Relaxed structures: InN

In InN, one In atom in 18 was replaced by Mg, Ga or Ge. All runs used one cell of 36 atoms, in which the atoms and the lattice relaxed.

Mg substituting for In in InN (P63mc), 1 in 18, relaxed in PBEsol (Quantum ESPRESSO):
{"group": "R3m", "cell": {"a": 10.591, "c": 17.106}, "sites": [["In", "3a", 0, 0, 0.6103], ["In", "3a", 0, 0, 0.9449], ["In", "9b", 0.1097, 0.2193, 0.4436], ["In", "9b", 0.1107, 0.2214, 0.1136], ["In", "9b", 0.1109, 0.5554, 0.4443], ["In", "18c", 0.0008, 0.3312, 0.2776], ["Mg", "3a", 0, 0, 0.2783], ["N", "3a", 0, 0, 0.0707], ["N", "3a", 0, 0, 0.4016], ["N", "3a", 0, 0, 0.737], ["N", "9b", 0.1086, 0.2172, 0.239], ["N", "9b", 0.1101, 0.5551, 0.2374], ["N", "9b", 0.111, 0.2219, 0.904], ["N", "18c", 0.0003, 0.333, 0.071]]}

Ga substituting for In in InN (P63mc), 1 in 18, relaxed in PBEsol (Quantum ESPRESSO):
{"group": "R3m", "cell": {"a": 10.56, "c": 17.079}, "sites": [["Ga", "3a", 0, 0, 0.9455], ["In", "3a", 0, 0, 0.2779], ["In", "3a", 0, 0, 0.611], ["In", "9b", 0.1097, 0.2194, 0.7804], ["In", "9b", 0.1099, 0.2198, 0.1093], ["In", "9b", 0.1109, 0.5554, 0.111], ["In", "18c", 0.0029, 0.3358, 0.6113], ["N", "3a", 0, 0, 0.0617], ["N", "3a", 0, 0, 0.4039], ["N", "3a", 0, 0, 0.7367], ["N", "9b", 0.1029, 0.2057, 0.908], ["N", "9b", 0.1108, 0.5554, 0.9033], ["N", "9b", 0.1111, 0.5555, 0.2371], ["N", "18c", 0.0007, 0.3349, 0.4047]]}

Ge substituting for In in InN (P63mc), 1 in 18, relaxed in PBEsol (Quantum ESPRESSO):
{"group": "R3m", "cell": {"a": 10.564, "c": 17.112}, "sites": [["Ge", "3a", 0, 0, 0.2789], ["In", "3a", 0, 0, 0.612], ["In", "3a", 0, 0, 0.9438], ["In", "9b", 0.1093, 0.2186, 0.1132], ["In", "9b", 0.1104, 0.2208, 0.4426], ["In", "9b", 0.1111, 0.5555, 0.4445], ["In", "18c", 0.0026, 0.3346, 0.9451], ["N", "3a", 0, 0, 0.0696], ["N", "3a", 0, 0, 0.3906], ["N", "3a", 0, 0, 0.7376], ["N", "9b", 0.0991, 0.1982, 0.2426], ["N", "9b", 0.1106, 0.5553, 0.5704], ["N", "9b", 0.111, 0.2219, 0.5694], ["N", "18c", 0.0008, 0.3353, 0.7382]]}
